Relaxed structures: MgZr3N

One point defect at a time was put into MgZr3N: Zr-on-Mg antisite; Zr vacancy (15-fold site); N interstitial. The perfect cell has 30 atoms. Its lattice was held, and the atoms relaxed.

MgZr3N (Cmcm), relaxed in r2SCAN:
{"group": "Cmcm", "cell": {"a": 3.32, "b": 12.191, "c": 9.239}, "sites": [["Mg", "4c", 0, 0.2562, 0.25], ["N", "4a", 0, 0, 0], ["Zr", "4c", 0, 0.0302, 0.75], ["Zr", "8f", 0, 0.3804, 0.5335]]}

MgZr3N (Cmcm), relaxed in PBEsol:
{"group": "Cmcm", "cell": {"a": 3.285, "b": 12.123, "c": 9.149}, "sites": [["Mg", "4c", 0, 0.2566, 0.25], ["N", "4a", 0, 0, 0], ["Zr", "4c", 0, 0.0295, 0.75], ["Zr", "8f", 0, 0.3807, 0.5334]]}

A neutral Zr-on-Mg antisite in MgZr3N (Cmcm), 30-atom cell, relaxed in r2SCAN:
{"group": "Amm2", "cell": {"a": 9.239, "b": 9.959, "c": 12.191}, "sites": [["Mg", "2b", 0.5, 0, 0.0791], ["Mg", "4d", 0, 0.1641, 0.0884], ["Mg", "4e", 0.5, 0.167, 0.5789], ["N", "4c", 0.2522, 0, 0.3303], ["N", "8f", 0.2494, 0.1652, 0.8346], ["Zr", "2a", 0, 0, 0.3059], ["Zr", "2a", 0, 0, 0.5886], ["Zr", "2b", 0.5, 0, 0.3565], ["Zr", "4c", 0.2218, 0, 0.9542], ["Zr", "4c", 0.2764, 0, 0.7123], ["Zr", "4d", 0, 0.1671, 0.8071], ["Zr", "4e", 0.5, 0.1674, 0.8614], ["Zr", "8f", 0.2204, 0.1631, 0.4539], ["Zr", "8f", 0.2791, 0.1687, 0.2126]]}

A neutral Zr-on-Mg antisite in MgZr3N (Cmcm), 30-atom cell, relaxed in PBEsol:
{"group": "Amm2", "cell": {"a": 9.149, "b": 9.854, "c": 12.123}, "sites": [["Mg", "2b", 0.5, 0, 0.0789], ["Mg", "4d", 0, 0.1641, 0.0885], ["Mg", "4e", 0.5, 0.1673, 0.5788], ["N", "4c", 0.2515, 0, 0.3308], ["N", "8f", 0.2493, 0.1657, 0.8344], ["Zr", "2a", 0, 0, 0.3064], ["Zr", "2a", 0, 0, 0.5893], ["Zr", "2b", 0.5, 0, 0.3564], ["Zr", "4c", 0.2221, 0, 0.9535], ["Zr", "4c", 0.2753, 0, 0.7122], ["Zr", "4d", 0, 0.1668, 0.8073], ["Zr", "4e", 0.5, 0.1672, 0.8604], ["Zr", "8f", 0.2199, 0.1633, 0.454], ["Zr", "8f", 0.2788, 0.1686, 0.2132]]}

A neutral Zr vacancy (15-fold site) in MgZr3N (Cmcm), 30-atom cell, relaxed in r2SCAN:
{"group": "Amm2", "cell": {"a": 9.239, "b": 9.959, "c": 12.191}, "sites": [["Mg", "2a", 0, 0, 0.5937], ["Mg", "2b", 0.5, 0, 0.0767], ["Mg", "4d", 0, 0.1562, 0.0952], ["Mg", "4e", 0.5, 0.171, 0.576], ["N", "4c", 0.2595, 0, 0.335], ["N", "8f", 0.2472, 0.1714, 0.8325], ["Zr", "2b", 0.5, 0, 0.3696], ["Zr", "4c", 0.2195, 0, 0.9517], ["Zr", "4c", 0.2848, 0, 0.7137], ["Zr", "4d", 0, 0.1523, 0.8005], ["Zr", "4e", 0.5, 0.1682, 0.8634], ["Zr", "8f", 0.2072, 0.1632, 0.4505], ["Zr", "8f", 0.2857, 0.1634, 0.2133]]}

A neutral Zr vacancy (15-fold site) in MgZr3N (Cmcm), 30-atom cell, relaxed in PBEsol:
{"group": "Amm2", "cell": {"a": 9.149, "b": 9.854, "c": 12.123}, "sites": [["Mg", "2a", 0, 0, 0.5943], ["Mg", "2b", 0.5, 0, 0.0769], ["Mg", "4d", 0, 0.1561, 0.0953], ["Mg", "4e", 0.5, 0.1712, 0.5754], ["N", "4c", 0.2578, 0, 0.3347], ["N", "8f", 0.248, 0.1701, 0.8325], ["Zr", "2b", 0.5, 0, 0.369], ["Zr", "4c", 0.2196, 0, 0.9513], ["Zr", "4c", 0.2857, 0, 0.7138], ["Zr", "4d", 0, 0.154, 0.8019], ["Zr", "4e", 0.5, 0.1692, 0.8624], ["Zr", "8f", 0.207, 0.1632, 0.4501], ["Zr", "8f", 0.2854, 0.1636, 0.214]]}

A neutral N interstitial in MgZr3N (Cmcm), 30-atom cell, relaxed in r2SCAN:
31
Lattice="4.9794 6.0955 0 -4.9794 6.0955 0 0 0 9.2389" pbc="T T T"
N 0.002 0.005 0.002
N -1.66 6.105 0.035
N 1.657 6.1 0.002
Zr 3.32 7.54 0.313
Zr -3.324 7.559 0.325
Zr 0.005 7.559 0.325
Mg -0.008 3.117 2.305
Zr -1.66 5.61 2.335
Zr 1.678 5.724 2.317
Mg -1.66 9.233 2.316
Mg 1.668 9.212 2.305
Zr -0.018 11.82 2.317
N -1.66 3.642 3.631
Zr -3.321 7.539 4.309
Zr 0.001 7.539 4.309
Zr 3.32 7.657 4.274
N -0.001 0.005 4.627
N 1.661 6.101 4.627
N -1.66 6.189 4.659
Zr -3.281 4.602 4.888
Zr -0.038 4.602 4.888
Zr 3.32 4.676 4.918
Zr 0.001 0.389 6.923
Mg 1.646 2.981 6.92
Zr -1.66 6.464 6.946
Zr 1.658 6.484 6.923
Mg 0.013 9.076 6.92
Mg -1.66 2.987 6.982
Zr -3.328 4.647 8.926
Zr 0.008 4.647 8.926
Zr 3.32 4.636 8.914

A neutral N interstitial in MgZr3N (Cmcm), 30-atom cell, relaxed in PBEsol:
31
Lattice="4.9271 6.0613 0 -4.9271 6.0613 0 0 0 9.1493" pbc="T T T"
N 0 0.002 0
N -1.642 6.068 0.039
N 1.643 6.064 0
Zr -3.289 7.51 0.319
Zr 0.005 7.51 0.319
Zr 3.285 7.496 0.308
Mg 0.001 3.1 2.276
Zr -1.642 5.586 2.316
Zr 1.656 5.706 2.294
Mg -1.642 9.184 2.292
Mg 1.641 9.161 2.276
Zr -0.014 11.767 2.294
N -1.642 3.628 3.602
Zr 3.285 7.607 4.235
Zr -3.288 7.497 4.265
Zr 0.003 7.497 4.265
N -0.004 0.008 4.583
N -1.642 6.15 4.613
N 1.646 6.07 4.583
Zr -3.249 4.586 4.844
Zr -0.036 4.586 4.844
Zr 3.285 4.647 4.873
Zr -0.002 0.376 6.857
Mg -1.642 2.968 6.909
Mg 1.629 2.96 6.853
Zr -1.642 6.418 6.881
Zr 1.644 6.437 6.857
Mg 0.013 9.021 6.853
Zr -3.293 4.623 8.841
Zr 0.009 4.623 8.841
Zr 3.285 4.613 8.828
